Relaxed structures: In2CS

In In2CS, one In atom in 14 (4-fold site) was replaced by Ti, Zn or Ge. All runs used one cell of 28 atoms, in which the atoms and the lattice relaxed.

Ti substituting for In (4-fold site) in In2CS (R3m), 1 in 14, spin-polarized, relaxed in PBE (GPAW):
{"group": "R3", "cell": {"a": 10.152, "c": 19.906}, "sites": [["C", "3a", 0, 0, 0.1126], ["C", "9b", 0.0481, 0.8101, 0.7957], ["C", "9b", 0.1427, 0.4291, 0.1289], ["In", "3a", 0, 0, 0.4837], ["In", "9b", 0.0469, 0.8083, 0.6864], ["In", "9b", 0.0478, 0.8102, 0.1458], ["In", "9b", 0.1433, 0.4284, 0.4836], ["In", "9b", 0.1434, 0.4297, 0.0196], ["S", "3a", 0, 0, 0.6221], ["S", "9b", 0.0476, 0.8105, 0.2869], ["S", "9b", 0.1483, 0.4355, 0.6253], ["Ti", "3a", 0, 0, 0.015]]}

Zn substituting for In (4-fold site) in In2CS (R3m), 1 in 14, spin-polarized, relaxed in PBE (GPAW):
{"group": "R3", "cell": {"a": 10.081, "c": 19.971}, "sites": [["C", "3a", 0, 0, 0.1213], ["C", "9b", 0.0483, 0.8098, 0.7942], ["C", "9b", 0.1427, 0.428, 0.1272], ["In", "3a", 0, 0, 0.4823], ["In", "9b", 0.0466, 0.8133, 0.1477], ["In", "9b", 0.0524, 0.8103, 0.6851], ["In", "9b", 0.1398, 0.4238, 0.0181], ["In", "9b", 0.1434, 0.4283, 0.4849], ["S", "3a", 0, 0, 0.6211], ["S", "9b", 0.0488, 0.8101, 0.2878], ["S", "9b", 0.1523, 0.4403, 0.6232], ["Zn", "3a", 0, 0, 0.0206]]}

Ge substituting for In (4-fold site) in In2CS (R3m), 1 in 14, spin-polarized, relaxed in PBE (GPAW):
{"group": "R3", "cell": {"a": 10.167, "c": 19.96}, "sites": [["C", "3a", 0, 0, 0.8797], ["C", "9b", 0.0466, 0.2375, 0.5388], ["C", "9b", 0.1434, 0.7143, 0.8721], ["Ge", "3a", 0, 0, 0.9773], ["In", "3a", 0, 0, 0.5177], ["In", "9b", 0.0465, 0.2383, 0.6478], ["In", "9b", 0.0477, 0.2379, 0.1838], ["In", "9b", 0.1405, 0.7151, 0.5195], ["In", "9b", 0.1427, 0.7146, 0.981], ["S", "3a", 0, 0, 0.3788], ["S", "9b", 0.047, 0.2336, 0.0429], ["S", "9b", 0.1427, 0.7132, 0.3796]]}
